Relaxed structures: BaSe2

Films of BaSe2 with (010) faces were cut to different thicknesses. Each has the bulk's composition, and bare surfaces. The in-plane lattice was held at the bulk's, and all atoms relaxed.

BaSe2 (C2/c), relaxed in r2SCAN:
{"group": "C2/c", "cell": {"a": 9.817, "b": 4.971, "c": 9.398, "beta": 118.08}, "sites": [["Ba", "4e", 0, 0.1295, 0.75], ["Se", "8f", 0.1567, 0.3696, 0.526]]}

BaSe2 (C2/c), relaxed in r2SCAN+D3(BJ):
{"group": "C2/c", "cell": {"a": 9.763, "b": 4.925, "c": 9.321, "beta": 117.9}, "sites": [["Ba", "4e", 0, 0.1281, 0.75], ["Se", "8f", 0.1565, 0.3709, 0.5267]]}

The (010) surface of BaSe2 (C2/c), 4.8 Å film, relaxed in r2SCAN:
12
Lattice="9.3976 -0.1118 0 -4.517 8.715 0 0 0 16.6421" pbc="T T F"
Se 4.609 1.547 6.699
Se 2.53 2.701 6.701
Se -2.348 5.958 6.701
Se 4.97 7 6.699
Ba 7.048 -0.084 8.287
Ba 0.091 4.33 8.282
Ba 2.349 -0.028 8.355
Ba 4.79 4.274 8.361
Se -0.09 1.603 9.943
Se 7.229 2.645 9.941
Se 2.35 5.902 9.941
Se 0.271 7.056 9.943

The (010) surface of BaSe2 (C2/c), 4.8 Å film, relaxed in LDA:
12
Lattice="9.141 0.0672 0 -4.2319 8.3691 0 0 0 16.6421" pbc="T T F"
Se 4.533 1.541 6.745
Se 2.491 2.711 6.746
Se -2.153 5.692 6.746
Se 4.946 6.929 6.745
Ba 6.856 0.05 8.289
Ba 0.169 4.201 8.289
Ba 2.285 0.017 8.353
Ba 4.74 4.235 8.353
Se -0.037 1.508 9.897
Se 7.062 2.744 9.896
Se 2.418 5.725 9.896
Se 0.376 6.895 9.897

The (010) surface of BaSe2 (C2/c), 4.8 Å film, relaxed in r2SCAN+D3(BJ):
12
Lattice="9.3208 -0.1032 0 -4.4726 8.6792 0 0 0 16.6421" pbc="T T F"
Se 4.58 1.544 6.688
Se 2.5 2.693 6.693
Se -2.312 5.935 6.693
Se 4.929 6.981 6.688
Ba 6.991 -0.077 8.28
Ba 0.094 4.314 8.281
Ba 2.33 -0.026 8.362
Ba 4.754 4.262 8.361
Se 7.161 2.641 9.95
Se 2.348 5.883 9.95
Se -0.081 1.595 9.954
Se 0.268 7.032 9.954

The (010) surface of BaSe2 (C2/c), 7.2 Å film, relaxed in r2SCAN:
18
Lattice="9.3976 -0.1118 0 -4.517 8.715 0 0 0 19.0401" pbc="T T F"
Ba 7.048 -0.084 6.612
Se 2.885 3.033 6.636
Se -2.704 5.626 6.636
Se 4.365 1.421 7.61
Se 5.215 7.126 7.61
Ba 0.091 4.33 7.814
Se -0.534 1.344 8.833
Se 0.716 7.315 8.833
Ba 4.79 4.274 9.11
Ba 2.349 -0.028 9.931
Se 7.673 2.902 10.207
Se 1.906 5.645 10.207
Ba 7.048 -0.084 11.226
Se 2.774 2.825 11.43
Se -2.593 5.834 11.43
Se 4.254 1.213 12.404
Ba 0.091 4.33 12.428
Se 5.326 7.335 12.404

The (010) surface of BaSe2 (C2/c), 7.2 Å film, relaxed in LDA:
18
Lattice="9.141 0.0672 0 -4.2319 8.3691 0 0 0 19.0401" pbc="T T F"
Ba 6.856 0.05 6.58
Se 2.895 2.998 6.735
Se -2.556 5.405 6.735
Se 4.337 1.419 7.793
Se 5.143 7.051 7.793
Ba 0.169 4.201 7.927
Se -0.499 1.25 8.775
Se 0.837 7.152 8.775
Ba 4.74 4.235 9.154
Ba 2.285 0.017 9.886
Se 7.524 3.001 10.265
Se 1.956 5.468 10.265
Ba 6.856 0.05 11.113
Se 2.688 2.833 11.247
Se -2.349 5.57 11.247
Se 4.13 1.254 12.305
Se 5.349 7.216 12.305
Ba 0.169 4.201 12.46

The (010) surface of BaSe2 (C2/c), 7.2 Å film, relaxed in r2SCAN+D3(BJ):
18
Lattice="9.3208 -0.1032 0 -4.4726 8.6792 0 0 0 19.0401" pbc="T T F"
Ba 6.991 -0.077 6.598
Se 2.863 3.021 6.621
Se -2.675 5.607 6.621
Se 4.324 1.41 7.621
Se 5.184 7.114 7.621
Ba 0.094 4.314 7.813
Se -0.526 1.336 8.829
Se 0.714 7.291 8.829
Ba 4.754 4.262 9.095
Ba 2.33 -0.026 9.945
Se 7.61 2.9 10.211
Se 1.898 5.624 10.211
Ba 6.991 -0.077 11.227
Se 2.76 2.826 11.419
Se -2.573 5.801 11.419
Se 4.222 1.216 12.419
Ba 0.094 4.314 12.442
Se 5.287 7.309 12.419

The (010) surface of BaSe2 (C2/c), 9.6 Å film, relaxed in r2SCAN:
24
Lattice="9.3976 -0.1118 0 -4.517 8.715 0 0 0 21.438" pbc="T T F"
Se 2.651 2.961 6.579
Se -2.469 5.698 6.579
Ba 7.048 -0.084 6.719
Se 4.272 1.381 7.327
Se 5.307 7.166 7.327
Ba 0.091 4.33 8.134
Ba 4.79 4.274 8.688
Se 8.719 1.19 9.035
Se 0.86 7.358 9.035
Ba 2.349 -0.028 9.597
Se 7.458 2.841 10.29
Se 2.122 5.707 10.29
Se 2.759 2.897 11.148
Se -2.577 5.763 11.148
Ba 7.048 -0.084 11.841
Se 4.02 1.246 12.403
Se -3.839 7.413 12.403
Ba 0.091 4.33 12.75
Ba 4.79 4.274 13.304
Se -0.427 1.437 14.111
Se 0.609 7.222 14.111
Ba 2.349 -0.028 14.719
Se 7.35 2.905 14.859
Se 2.23 5.642 14.859

The (010) surface of BaSe2 (C2/c), 9.6 Å film, relaxed in LDA:
24
Lattice="9.141 0.0672 0 -4.2319 8.3691 0 0 0 21.438" pbc="T T F"
Ba 6.856 0.05 6.703
Se 2.631 2.892 6.722
Se -2.293 5.51 6.722
Se 4.217 1.36 7.594
Se 5.262 7.11 7.594
Ba 0.169 4.201 8.246
Ba 4.74 4.235 8.762
Se 8.519 1.278 8.985
Se 0.96 7.191 8.985
Ba 2.285 0.017 9.761
Se 7.289 2.929 10.325
Se 2.191 5.541 10.325
Se 2.718 2.896 11.113
Se -2.38 5.507 11.113
Ba 6.856 0.05 11.677
Se 3.949 1.245 12.453
Se -3.61 7.158 12.453
Ba 0.169 4.201 12.676
Ba 4.74 4.235 13.192
Se -0.353 1.327 13.844
Se 0.692 7.076 13.844
Ba 2.285 0.017 14.735
Se 7.202 2.926 14.716
Se 2.278 5.544 14.716

The (010) surface of BaSe2 (C2/c), 9.6 Å film, relaxed in r2SCAN+D3(BJ):
24
Lattice="9.3208 -0.1032 0 -4.4726 8.6792 0 0 0 21.438" pbc="T T F"
Se 2.618 2.953 6.58
Se -2.43 5.674 6.58
Ba 6.991 -0.077 6.711
Se 4.234 1.378 7.339
Se 5.274 7.146 7.339
Ba 0.094 4.314 8.153
Ba 4.754 4.262 8.692
Se 8.643 1.187 9.043
Se 0.866 7.337 9.043
Ba 2.33 -0.026 9.612
Se 7.387 2.839 10.302
Se 2.121 5.686 10.302
Se 2.727 2.89 11.136
Se -2.539 5.737 11.136
Ba 6.991 -0.077 11.826
Se 3.982 1.239 12.395
Se -3.795 7.389 12.395
Ba 0.094 4.314 12.746
Ba 4.754 4.262 13.285
Se -0.426 1.43 14.099
Se 0.614 7.198 14.099
Ba 2.33 -0.026 14.727
Se 7.278 2.902 14.858
Se 2.23 5.623 14.858

The (010) surface of BaSe2 (C2/c), 12.0 Å film, relaxed in r2SCAN:
30
Lattice="9.3976 -0.1118 0 -4.517 8.715 0 0 0 23.8359" pbc="T T F"
Se 2.797 2.959 6.46
Se -2.615 5.7 6.46
Ba 7.048 -0.084 6.613
Se 4.25 1.349 7.479
Se 5.329 7.198 7.479
Ba 0.091 4.33 7.785
Ba 4.79 4.274 8.747
Se -0.531 1.347 8.813
Se 0.712 7.312 8.813
Ba 2.349 -0.028 9.889
Se 7.565 2.874 10.061
Se 2.014 5.673 10.061
Se 2.905 2.931 11.314
Se -2.724 5.728 11.314
Ba 7.048 -0.084 11.359
Se 4.234 1.315 12.522
Ba 0.091 4.33 12.477
Se 5.346 7.233 12.522
Se -0.426 1.372 13.775
Se 0.608 7.287 13.775
Ba 4.79 4.274 13.947
Se 7.67 2.899 15.023
Se 1.91 5.648 15.023
Ba 2.349 -0.028 15.089
Ba 7.048 -0.084 16.051
Se 2.889 2.897 16.357
Se -2.707 5.762 16.357
Ba 0.091 4.33 17.223
Se 4.342 1.286 17.376
Se 5.237 7.261 17.376

The (010) surface of BaSe2 (C2/c), 12.0 Å film, relaxed in LDA:
30
Lattice="9.141 0.0672 0 -4.2319 8.3691 0 0 0 23.8359" pbc="T T F"
Se 2.796 2.872 6.64
Se -2.457 5.531 6.64
Ba 6.856 0.05 6.673
Se 4.214 1.333 7.79
Se 5.265 7.137 7.79
Ba 0.169 4.201 7.956
Se -0.466 1.26 8.816
Se 0.804 7.143 8.816
Ba 4.74 4.235 8.867
Ba 2.285 0.017 10.054
Se 7.41 2.973 10.173
Se 2.07 5.497 10.173
Ba 6.856 0.05 11.297
Se 2.859 2.946 11.289
Se -2.52 5.456 11.289
Se 4.166 1.305 12.547
Ba 0.169 4.201 12.539
Se 5.314 7.164 12.547
Se -0.385 1.279 13.663
Se 0.723 7.124 13.663
Ba 4.74 4.235 13.781
Ba 2.285 0.017 14.969
Se 7.491 2.992 15.02
Se 1.989 5.478 15.02
Ba 6.856 0.05 15.879
Se 2.811 2.919 16.046
Se -2.472 5.484 16.046
Se 4.229 1.38 17.196
Ba 0.169 4.201 17.163
Se 5.251 7.09 17.196

The (010) surface of BaSe2 (C2/c), 12.0 Å film, relaxed in r2SCAN+D3(BJ):
30
Lattice="9.3208 -0.1032 0 -4.4726 8.6792 0 0 0 23.8359" pbc="T T F"
Se 2.77 2.944 6.473
Se -2.582 5.683 6.473
Ba 6.991 -0.077 6.617
Se 4.213 1.341 7.51
Se 5.296 7.183 7.51
Ba 0.094 4.314 7.806
Se -0.524 1.339 8.828
Ba 4.754 4.262 8.76
Se 0.711 7.288 8.828
Ba 2.33 -0.026 9.921
Se 7.497 2.871 10.081
Se 2.012 5.653 10.081
Se 2.884 2.929 11.312
Se -2.696 5.699 11.312
Ba 6.991 -0.077 11.357
Se 4.201 1.308 12.524
Ba 0.094 4.314 12.479
Se 5.308 7.217 12.524
Se -0.412 1.365 13.755
Se 0.6 7.263 13.755
Ba 4.754 4.262 13.915
Se 7.608 2.897 15.008
Se 1.901 5.627 15.008
Ba 2.33 -0.026 15.076
Ba 6.991 -0.077 16.03
Se 2.872 2.895 16.326
Se -2.684 5.732 16.326
Ba 0.094 4.314 17.219
Se 4.315 1.292 17.363
Se 5.194 7.232 17.363
